Relaxed structures: Ba4AsP

In Ba4AsP, every As atom was replaced by Si or Sb. Each began in the structure of Ba4AsP, and the atoms and the lattice relaxed within its symmetry.

Ba4AsP (P4/mmm), relaxed in LDA (VASP):
{"group": "P4/mmm", "cell": {"a": 5.34, "c": 7.53}, "sites": [["As", "1a", 0, 0, 0], ["Ba", "4i", 0, 0.5, 0.2582], ["P", "1d", 0.5, 0.5, 0.5]]}

Ba4AsP (P4/mmm), relaxed in GAM (VASP):
{"group": "P4/mmm", "cell": {"a": 5.594, "c": 7.909}, "sites": [["As", "1a", 0, 0, 0], ["Ba", "4i", 0, 0.5, 0.2591], ["P", "1d", 0.5, 0.5, 0.5]]}

Ba4AsP (P4/mmm), relaxed in r2SCAN+SOC (our DFT code):
{"group": "P4/mmm", "cell": {"a": 5.494, "c": 7.752}, "sites": [["As", "1a", 0, 0, 0], ["Ba", "4i", 0, 0.5, 0.2562], ["P", "1d", 0.5, 0.5, 0.5]]}

Ba4AsP (P4/mmm), relaxed in HSE06 (our DFT code):
{"group": "P4/mmm", "cell": {"a": 5.478, "c": 7.773}, "sites": [["As", "1a", 0, 0, 0], ["Ba", "4i", 0, 0.5, 0.2568], ["P", "1d", 0.5, 0.5, 0.5]]}

Ba4SiP (P4/mmm), relaxed in PBEsol (our DFT code):
{"group": "P4/mmm", "cell": {"a": 5.44, "c": 7.687}, "sites": [["Ba", "4i", 0, 0.5, 0.2561], ["P", "1d", 0.5, 0.5, 0.5], ["Si", "1a", 0, 0, 0]]}

Ba4SiP (P4/mmm), relaxed in LDA (VASP):
{"group": "P4/mmm", "cell": {"a": 5.375, "c": 7.592}, "sites": [["Ba", "4i", 0, 0.5, 0.2575], ["P", "1d", 0.5, 0.5, 0.5], ["Si", "1a", 0, 0, 0]]}

Ba4SiP (P4/mmm), relaxed in GAM (VASP):
{"group": "P4/mmm", "cell": {"a": 5.585, "c": 7.887}, "sites": [["Ba", "4i", 0, 0.5, 0.2535], ["P", "1d", 0.5, 0.5, 0.5], ["Si", "1a", 0, 0, 0]]}

Ba4SiP (P4/mmm), relaxed in r2SCAN+SOC (our DFT code):
{"group": "P4/mmm", "cell": {"a": 5.549, "c": 7.822}, "sites": [["Ba", "4i", 0, 0.5, 0.2553], ["P", "1d", 0.5, 0.5, 0.5], ["Si", "1a", 0, 0, 0]]}

Ba4SiP (P4/mmm), relaxed in HSE06 (our DFT code):
{"group": "P4/mmm", "cell": {"a": 5.554, "c": 7.791}, "sites": [["Ba", "4i", 0, 0.5, 0.2551], ["P", "1d", 0.5, 0.5, 0.5], ["Si", "1a", 0, 0, 0]]}

Ba4SbP (P4/mmm), relaxed in PBEsol (our DFT code):
{"group": "P4/mmm", "cell": {"a": 5.516, "c": 7.838}, "sites": [["Ba", "4i", 0, 0.5, 0.2728], ["P", "1d", 0.5, 0.5, 0.5], ["Sb", "1a", 0, 0, 0]]}

Ba4SbP (P4/mmm), relaxed in LDA (VASP):
{"group": "P4/mmm", "cell": {"a": 5.457, "c": 7.737}, "sites": [["Ba", "4i", 0, 0.5, 0.2748], ["P", "1d", 0.5, 0.5, 0.5], ["Sb", "1a", 0, 0, 0]]}

Ba4SbP (P4/mmm), relaxed in GAM (VASP):
{"group": "P4/mmm", "cell": {"a": 5.692, "c": 8.175}, "sites": [["Ba", "4i", 0, 0.5, 0.2738], ["P", "1d", 0.5, 0.5, 0.5], ["Sb", "1a", 0, 0, 0]]}

Ba4SbP (P4/mmm), relaxed in r2SCAN+SOC (our DFT code):
{"group": "P4/mmm", "cell": {"a": 5.611, "c": 7.996}, "sites": [["Ba", "4i", 0, 0.5, 0.2715], ["P", "1d", 0.5, 0.5, 0.5], ["Sb", "1a", 0, 0, 0]]}

Ba4SbP (P4/mmm), relaxed in HSE06 (our DFT code):
{"group": "P4/mmm", "cell": {"a": 5.59, "c": 8.012}, "sites": [["Ba", "4i", 0, 0.5, 0.2721], ["P", "1d", 0.5, 0.5, 0.5], ["Sb", "1a", 0, 0, 0]]}

Ba4SbP (P4/mmm), held on the lattice of Ba4AsP, relaxed in r2SCAN (our DFT code):
{"group": "P4/mmm", "cell": {"a": 5.495, "c": 7.75}, "sites": [["Ba", "4i", 0, 0.5, 0.2723], ["P", "1d", 0.5, 0.5, 0.5], ["Sb", "1a", 0, 0, 0]]}

Ba4SbP (P4/mmm), held on the lattice of Ba4AsP, relaxed in PBEsol (our DFT code):
{"group": "P4/mmm", "cell": {"a": 5.402, "c": 7.616}, "sites": [["Ba", "4i", 0, 0.5, 0.2738], ["P", "1d", 0.5, 0.5, 0.5], ["Sb", "1a", 0, 0, 0]]}

Ba4SbP (P4/mmm), held on the lattice of Ba4AsP, relaxed in LDA (VASP):
{"group": "P4/mmm", "cell": {"a": 5.34, "c": 7.529}, "sites": [["Ba", "4i", 0, 0.5, 0.2756], ["P", "1d", 0.5, 0.5, 0.5], ["Sb", "1a", 0, 0, 0]]}

Ba4SbP (P4/mmm), held on the lattice of Ba4AsP, relaxed in GAM (VASP):
{"group": "P4/mmm", "cell": {"a": 5.594, "c": 7.91}, "sites": [["Ba", "4i", 0, 0.5, 0.2737], ["P", "1d", 0.5, 0.5, 0.5], ["Sb", "1a", 0, 0, 0]]}

Ba4SbP (P4/mmm), held on the lattice of Ba4AsP, relaxed in r2SCAN+SOC (our DFT code):
{"group": "P4/mmm", "cell": {"a": 5.494, "c": 7.752}, "sites": [["Ba", "4i", 0, 0.5, 0.2722], ["P", "1d", 0.5, 0.5, 0.5], ["Sb", "1a", 0, 0, 0]]}

Ba4SbP (P4/mmm), held on the lattice of Ba4AsP, relaxed in HSE06 (our DFT code):
{"group": "P4/mmm", "cell": {"a": 5.478, "c": 7.773}, "sites": [["Ba", "4i", 0, 0.5, 0.2726], ["P", "1d", 0.5, 0.5, 0.5], ["Sb", "1a", 0, 0, 0]]}
